Monoclinic TaTi2SnSe8 from first principles

The starting structure is that of SnSe2 (P-3m1), with 1/2 of the Sn replaced by Ti and 1/4 of the Sn replaced by Ta in one ordered arrangement.

Method
The geometry is from PBE+D3(BJ) (VASP, 450 eV cutoff) under symmetry constraints. Single-point runs followed with SCAN (VASP).

Computing times, on virtual CPUs of a shared server
Method | k-points | One run
PBE+D3(BJ) (VASP) | 5×9×3 | 4.1 min on 2 CPUs
SCAN (VASP) | 5×9×3 | 5.8 min on 4 CPUs
One run is the wall time to compute the 12-atom cell from scratch, at fixed geometry with those k-points, plus any analysis of its bands, orbitals and charges, which differs between methods.

The density of states is a broadened average over interpolated bands, and can be 20% or more from the value at the Fermi level itself. The k-mesh alone can make changes of about 3% in the density of states, so its trend here is hardly resolved.

Structure
{"space_group": "P2/m (No. 10)", "abc_angstrom": [6.418, 3.558, 11.806], "angles": [90, 90.42, 90], "sites": [["Ti", "1c", 0, 0, 0.5], ["Ti", "1h", 0.5, 0.5, 0.5], ["Se", "2n", 0.1676, 0.5, 0.3732], ["Se", "2n", 0.8451, 0.5, 0.136], ["Se", "2m", 0.3319, 0, 0.6264], ["Se", "2m", 0.3121, 0, 0.1381], ["Sn", "1e", 0.5, 0.5, 0], ["Ta", "1a", 0, 0, 0]]}

Properties
Formation energy (eV/atom): PBE+D3(BJ) gives −0.796
Volume per atom (Å³): PBE+D3(BJ) gives 22.47
Density of states within 0.4 eV of E_F (states/eV per atom): PBE+D3(BJ) gives 0.37, SCAN gives 0.30

It has no band gap in PBE+D3(BJ), and the states at the Fermi level are mainly Ti d, Se p and Ta d.